Relaxed structures: CdIn2SnO6

One point defect at a time was put into CdIn2SnO6: O vacancy (site 1 of 2); Cd-on-In antisite (site 2 of 2). The perfect cell has 30 atoms. Its lattice was held, and the atoms relaxed.

A neutral O vacancy (site 1 of 2) in CdIn2SnO6 (R3), 30-atom cell, relaxed in r2SCAN:
29
Lattice="-5.5168 0 0 2.7584 4.7777 0 0 0 -14.6239" pbc="T T T"
O 0.857 1.88 -13.882
O -1.575 3.082 -13.862
O 0.683 4.576 -13.864
In -2.772 1.578 -12.947
Sn -0.014 3.157 -12.436
O -3.587 0.029 -11.512
O -1.02 1.61 -11.516
O -3.702 3.027 -11.512
In -2.772 4.726 -10.576
Cd -2.781 1.495 -9.748
O -1.926 3.384 -9.024
O 1.199 4.595 -8.95
O 0.702 1.278 -8.903
In -0.054 3.108 -8.185
Sn -2.764 4.625 -7.408
O -0.741 4.673 -6.678
O -0.703 1.717 -6.62
In -2.729 1.72 -5.826
Cd -0.022 3.269 -4.881
O -1.885 0.371 -4.167
O -4.317 1.572 -4.166
O -2.076 3.069 -4.129
In -0.008 0.077 -3.22
Sn -2.768 1.651 -2.721
O -3.781 0.106 -1.809
O -0.933 1.525 -1.798
O -3.589 3.297 -1.793
In -0.011 3.219 -0.878
Cd -0.012 0.004 -0.007

A neutral O vacancy (site 1 of 2) in CdIn2SnO6 (R3), 30-atom cell, relaxed in PBEsol:
29
Lattice="-5.5188 0 0 2.7594 4.7794 0 0 0 -14.5967" pbc="T T T"
O 0.853 1.876 -13.861
O -1.579 3.089 -13.841
O 0.69 4.577 -13.841
In -2.774 1.579 -12.928
Sn -0.015 3.158 -12.408
O -3.586 0.038 -11.484
O -1.032 1.609 -11.488
O -3.699 3.018 -11.483
In -2.774 4.727 -10.563
Cd -2.784 1.493 -9.724
O -1.936 3.379 -9.008
O 0.707 1.275 -8.885
O 1.197 4.602 -8.935
In -0.057 3.109 -8.178
Sn -2.765 4.628 -7.387
O -0.733 4.666 -6.659
O -0.697 1.731 -6.601
In -2.727 1.715 -5.818
Cd -0.021 3.27 -4.873
O -1.888 0.366 -4.166
O -4.32 1.581 -4.165
O -2.072 3.071 -4.13
In -0.008 0.078 -3.222
Sn -2.77 1.653 -2.711
O -3.793 0.106 -1.802
O -0.927 1.518 -1.79
O -3.585 3.31 -1.785
In -0.011 3.222 -0.883
Cd -0.012 0.004 -0.003

A neutral Cd-on-In antisite (site 2 of 2) in CdIn2SnO6 (R3), 30-atom cell, spin-polarized, relaxed in r2SCAN:
30
Lattice="-5.5168 0 0 2.7584 4.7777 0 0 0 -14.6239" pbc="T T T"
O 0.853 1.877 -13.898
O -1.56 3.101 -13.898
O 0.707 4.578 -13.898
In -2.758 1.593 -12.998
Sn 0 3.185 -12.456
O -3.487 0.074 -11.538
O -1.079 1.721 -11.538
O -3.71 2.983 -11.538
Cd 0 0 -10.675
Cd -2.758 1.593 -9.833
O 0.749 1.409 -8.919
O -1.913 3.425 -8.919
O 1.164 4.722 -8.919
In 0 3.185 -8.046
Sn 0 0 -7.552
O -0.804 1.65 -6.615
O 1.731 3.256 -6.615
O -0.927 4.649 -6.615
In -2.758 1.593 -5.755
Cd 0 3.185 -4.864
O -1.897 0.291 -4.119
O -4.316 1.497 -4.119
O -2.062 2.989 -4.119
In 0 0 -3.226
Sn -2.758 1.593 -2.693
O -3.782 0.059 -1.79
O -0.918 1.473 -1.79
O -3.575 3.246 -1.79
In 0 3.185 -0.894
Cd 0 0 -0.034

A neutral Cd-on-In antisite (site 2 of 2) in CdIn2SnO6 (R3), 30-atom cell, spin-polarized, relaxed in PBEsol:
30
Lattice="-5.5188 0 0 2.7594 4.7794 0 0 0 -14.5967" pbc="T T T"
O 0.849 1.873 -13.874
O -1.562 3.107 -13.874
O 0.712 4.578 -13.874
In -2.759 1.593 -12.975
Sn 0 3.186 -12.421
O -3.49 0.083 -11.507
O -1.086 1.716 -11.507
O -3.702 2.981 -11.507
Cd 0 0 -10.665
Cd -2.759 1.593 -9.812
O 0.755 1.409 -8.912
O -1.917 3.421 -8.912
O 1.162 4.729 -8.912
In 0 3.186 -8.045
Sn 0 0 -7.54
O -0.799 1.66 -6.599
O 1.722 3.257 -6.599
O -0.922 4.642 -6.599
In -2.759 1.593 -5.753
Cd 0 3.186 -4.859
O -1.903 0.285 -4.116
O -4.321 1.506 -4.116
O -2.054 2.989 -4.116
In 0 0 -3.225
Sn -2.759 1.593 -2.682
O -3.795 0.059 -1.78
O -0.913 1.464 -1.78
O -3.571 3.257 -1.78
In 0 3.186 -0.895
Cd 0 0 -0.025
